Relaxed structures: NbCl4

In NbCl4, a fraction x of the Nb atoms was replaced by Ta. Every composition used one cell of 10 atoms with 2 of these sites, and the atoms and the lattice relaxed.

NbCl4 (C2/m), relaxed in PBE+D3(BJ) (GPAW):
{"group": "C2/m", "cell": {"a": 11.664, "b": 6.787, "c": 8.158, "beta": 131.84}, "sites": [["Cl", "4i", 0.191, 0.5, 0.1582], ["Cl", "4i", 0.2179, 0, 0.1799], ["Cl", "8j", 0.0316, 0.2449, 0.3102], ["Nb", "4g", 0, 0.2203, 0]]}

TaCl4 (C2/m), relaxed in PBE+D3(BJ) (GPAW):
{"group": "C2/m", "cell": {"a": 11.729, "b": 6.762, "c": 8.167, "beta": 131.74}, "sites": [["Cl", "4i", 0.1893, 0.5, 0.158], ["Cl", "4i", 0.2178, 0, 0.1812], ["Cl", "8j", 0.0302, 0.2447, 0.3094], ["Ta", "4g", 0, 0.2197, 0]]}
